Computed properties of SnSi5Ge6 (C2)

The starting structure is that of SiGe (F-43m), with 1/6 of the Si replaced by Sn in one ordered arrangement.

GPAW relaxed the cell in PBEsol, with GPAW's PBE PAW data sets, plane waves to 550 eV, Gaussian smearing of 0.02 eV. That geometry also served for the hybrid HSE06@PBE (GPAW). A copy was also relaxed with the machine-learned potential SevenNet-l3i5.

Computing times, on virtual CPUs of a shared server
Method | k-points | One run
PBEsol (GPAW) | 5×5×4 | 5.4 min on 2 CPUs
LAK (VASP) | 5×5×4 | not given
HSE06@PBE (GPAW) | 3×3×2 | 1.6 min on 2 CPUs
SevenNet-l3i5 | n/a | under 1 s on 1 CPU
One run is the wall time to compute the 12-atom cell from scratch, at fixed geometry with those k-points, plus any analysis of its bands, orbitals and charges, which differs between methods.

Property | Method and value
Band gap (eV) | PBEsol gives 0.40, HSE06@PBE gives 1.01
Formation energy (eV/atom) | PBEsol gives 0.041, SevenNet-l3i5 gives 0.031
Volume per atom (Å³) | PBEsol gives 22.45, SevenNet-l3i5 gives 22.94
Bulk modulus (GPa) | SevenNet-l3i5 gives 71

In PBEsol the gap is indirect; the valence edge is mainly Ge p and Si p.

At 0 K, local-orbital PBE in the program CP2K finds no imaginary vibration at the zone centre. In PBEsol it is unstable against its elements.

The crystal is monoclinic (C2). Its primitive cell in extended XYZ format, in Å:
12
Lattice="-2.8214 6.3036 0 2.8214 6.3036 0 0 -2.5192 -7.5736" pbc="T T T"
Si 0.004 6.324 -6.275
Si -0.003 2.516 -5.004
Si 2.808 5.044 -3.787
Si -0.003 7.571 -2.569
Si 0.004 3.764 -1.299
Ge -1.295 8.305 -0.678
Ge -1.295 1.783 -6.896
Ge 1.324 4.434 -5.573
Ge -1.438 6.948 -4.409
Ge -1.438 3.14 -3.164
Ge 1.324 5.654 -2
Sn -2.811 6.304 0